Relaxed structures: TaWS3Te

One point defect at a time was put into TaWS3Te: W-on-S antisite (site 5 of 6); Te-on-Ta antisite (6-fold site); W-on-Ta antisite (6-fold site). The perfect cell has 24 atoms. Its lattice was held, and the atoms relaxed.

TaWS3Te (P1), relaxed in r2SCAN+rVV10:
24
Lattice="0.0022 -6.5479 0.0006 -1.2097 -3.274 5.6316 -12.3662 1.6414 -5.5391" pbc="T T T"
Ta -9.305 -3.27 -3.927
Ta -9.306 0.004 -3.927
S -11.017 -4.908 -3.291
S -11.018 -1.634 -3.291
S -8.003 -4.907 -2.644
S -8.005 -1.633 -2.644
W -9.904 -4.907 -1.13
W -9.905 -1.633 -1.131
S -11.592 -6.545 -0.527
S -11.593 -3.271 -0.528
S -4.939 -4.911 -0.049
S -4.94 -1.637 -0.049
S -8.613 -6.544 0.114
S -8.614 -3.27 0.114
Te -1.45 -4.911 0.655
Te -1.451 -1.637 0.655
Ta -3.688 -6.547 1.205
Ta -3.689 -3.273 1.205
Te -6.012 -6.548 2.691
Te -6.013 -3.274 2.69
S -2.645 -6.547 3.411
S -2.646 -3.273 3.411
W -4.269 -8.184 4.052
W -4.27 -4.91 4.052

TaWS3Te (P1), relaxed in rVV10:
24
Lattice="0.0023 -6.6365 0.0006 -1.2242 -3.3183 5.7002 -12.3886 1.6639 -5.5795" pbc="T T T"
Ta -9.325 -3.315 -3.952
Ta -9.326 0.003 -3.953
S -11.06 -4.974 -3.304
S -11.061 -1.656 -3.304
S -8.007 -4.973 -2.65
S -8.008 -1.655 -2.65
W -9.932 -4.974 -1.114
W -9.934 -1.656 -1.114
S -11.646 -6.634 -0.509
S -11.647 -3.316 -0.509
S -4.965 -4.977 -0.051
S -4.966 -1.658 -0.051
S -8.619 -6.632 0.143
S -8.62 -3.314 0.143
Te -1.422 -4.976 0.669
Te -1.423 -1.658 0.669
Ta -3.699 -6.635 1.222
Ta -3.7 -3.317 1.222
Te -6.065 -6.636 2.721
Te -6.066 -3.318 2.721
S -2.633 -6.635 3.453
S -2.635 -3.316 3.452
W -4.282 -8.294 4.1
W -4.283 -4.976 4.099

A neutral W-on-S antisite (site 5 of 6) in TaWS3Te (P1), 24-atom cell, relaxed in r2SCAN+rVV10:
24
Lattice="0.0022 -6.5479 0.0006 -1.2097 -3.274 5.6316 -12.3662 1.6414 -5.5391" pbc="T T T"
Ta -9.344 -3.269 -4.037
Ta -9.343 0.007 -4.037
S -11.055 -4.906 -3.393
S -11.054 -1.631 -3.392
S -8.045 -1.632 -2.755
S -8.052 -4.903 -2.745
W -9.957 -4.904 -1.232
W -9.938 -1.632 -1.234
S -11.646 -6.56 -0.641
S -11.648 -3.251 -0.639
S -8.658 -6.538 0.008
S -4.873 -4.875 0.046
S -8.657 -3.27 0.01
S -4.875 -1.678 0.046
Te -1.401 -4.922 0.738
Te -1.402 -1.627 0.739
Ta -3.656 -6.55 1.277
Ta -3.597 -3.276 1.418
Te -6.055 -6.551 2.654
Te -6.037 -3.276 2.756
S -2.614 -6.549 3.44
W -2.435 -3.276 3.951
W -4.27 -8.161 4.069
W -4.272 -4.938 4.069

A neutral W-on-S antisite (site 5 of 6) in TaWS3Te (P1), 24-atom cell, relaxed in rVV10:
24
Lattice="0.0023 -6.6365 0.0006 -1.2242 -3.3183 5.7002 -12.3886 1.6639 -5.5795" pbc="T T T"
Ta -9.35 -3.31 -4.055
Ta -9.348 0.012 -4.055
S -11.083 -4.968 -3.398
S -11.08 -1.649 -3.396
S -8.034 -1.651 -2.753
S -8.041 -4.965 -2.743
W -9.969 -4.966 -1.209
W -9.948 -1.649 -1.209
S -11.682 -6.643 -0.615
S -11.684 -3.29 -0.613
S -8.647 -6.621 0.045
S -4.92 -4.951 0.039
S -8.646 -3.311 0.048
S -4.923 -1.698 0.04
Te -1.388 -4.992 0.748
Te -1.39 -1.655 0.75
Ta -3.686 -6.642 1.283
Ta -3.63 -3.324 1.427
Te -6.118 -6.643 2.689
Te -6.112 -3.324 2.786
S -2.625 -6.641 3.479
W -2.43 -3.325 3.933
W -4.295 -8.283 4.117
W -4.298 -5.001 4.118

A neutral Te-on-Ta antisite (6-fold site) in TaWS3Te (P1), 24-atom cell, relaxed in r2SCAN+rVV10:
24
Lattice="0.0022 -6.5479 0.0006 -1.2097 -3.274 5.6316 -12.3662 1.6414 -5.5391" pbc="T T T"
Ta -9.326 0.004 -3.835
Te -9.386 -3.27 -3.574
S -11.137 -5.04 -3.219
S -11.139 -1.5 -3.219
S -7.926 -5.038 -2.53
S -7.927 -1.5 -2.53
W -9.909 -4.934 -1.112
W -9.91 -1.605 -1.112
S -11.584 -6.544 -0.572
S -11.594 -3.27 -0.47
S -4.918 -4.91 -0.124
S -4.917 -1.638 -0.124
S -8.606 -6.543 0.072
S -8.638 -3.269 0.167
Te -1.441 -4.911 0.579
Te -1.449 -1.636 0.58
Ta -3.673 -6.546 1.138
Ta -3.672 -3.276 1.136
Te -5.992 -6.549 2.614
Te -5.988 -3.274 2.619
S -2.625 -6.547 3.339
S -2.627 -3.274 3.338
W -4.25 -8.183 3.979
W -4.251 -4.913 3.976

A neutral Te-on-Ta antisite (6-fold site) in TaWS3Te (P1), 24-atom cell, relaxed in rVV10:
24
Lattice="0.0023 -6.6365 0.0006 -1.2242 -3.3183 5.7002 -12.3886 1.6639 -5.5795" pbc="T T T"
Ta -9.349 0.004 -3.847
Te -9.411 -3.315 -3.576
S -11.193 -5.118 -3.22
S -11.194 -1.512 -3.22
S -7.924 -5.115 -2.519
S -7.925 -1.513 -2.52
W -9.939 -5.005 -1.087
W -9.941 -1.624 -1.087
S -11.645 -6.633 -0.557
S -11.647 -3.315 -0.443
S -4.943 -4.975 -0.136
S -4.941 -1.66 -0.135
S -8.606 -6.632 0.101
S -8.648 -3.314 0.202
Te -1.408 -4.977 0.584
Te -1.42 -1.656 0.583
Ta -3.681 -6.633 1.145
Ta -3.678 -3.32 1.14
Te -6.045 -6.637 2.634
Te -6.035 -3.317 2.638
S -2.612 -6.635 3.371
S -2.615 -3.317 3.37
W -4.261 -8.292 4.019
W -4.263 -4.979 4.014

A neutral W-on-Ta antisite (6-fold site) in TaWS3Te (P1), 24-atom cell, relaxed in r2SCAN+rVV10:
24
Lattice="0.0022 -6.5479 0.0006 -1.2097 -3.274 5.6316 -12.3662 1.6414 -5.5391" pbc="T T T"
W -9.302 -3.27 -3.931
Ta -9.302 0.004 -3.941
S -10.998 -4.887 -3.293
S -10.999 -1.655 -3.293
S -8.019 -4.886 -2.653
S -8.02 -1.653 -2.654
W -9.906 -4.905 -1.115
W -9.907 -1.635 -1.115
S -11.585 -6.545 -0.494
S -11.6 -3.271 -0.529
S -4.942 -4.911 -0.054
S -4.936 -1.635 -0.053
S -8.631 -6.544 0.142
S -8.605 -3.27 0.116
Te -1.453 -1.636 0.649
Te -1.448 -4.909 0.652
Ta -3.687 -6.542 1.203
Ta -3.69 -3.277 1.199
Te -6.013 -6.549 2.686
Te -6.011 -3.274 2.686
S -2.643 -6.549 3.407
S -2.649 -3.272 3.405
W -4.269 -4.914 4.045
W -4.271 -8.182 4.051

A neutral W-on-Ta antisite (6-fold site) in TaWS3Te (P1), 24-atom cell, relaxed in rVV10:
24
Lattice="0.0023 -6.6365 0.0006 -1.2242 -3.3183 5.7002 -12.3886 1.6639 -5.5795" pbc="T T T"
W -9.323 -3.313 -3.951
Ta -9.323 0.005 -3.961
S -11.042 -4.953 -3.304
S -11.043 -1.675 -3.304
S -8.022 -4.952 -2.656
S -8.023 -1.673 -2.656
W -9.935 -4.97 -1.098
W -9.936 -1.656 -1.099
S -11.638 -6.632 -0.473
S -11.654 -3.314 -0.507
S -4.967 -4.979 -0.058
S -4.967 -1.659 -0.058
S -8.613 -3.312 0.148
S -8.638 -6.631 0.173
Te -1.421 -4.977 0.664
Te -1.424 -1.66 0.662
Ta -3.697 -6.636 1.214
Ta -3.7 -3.319 1.213
Te -6.063 -6.637 2.713
Te -6.063 -3.319 2.714
S -2.632 -6.637 3.445
S -2.636 -3.318 3.445
W -4.282 -8.294 4.095
W -4.283 -4.98 4.094
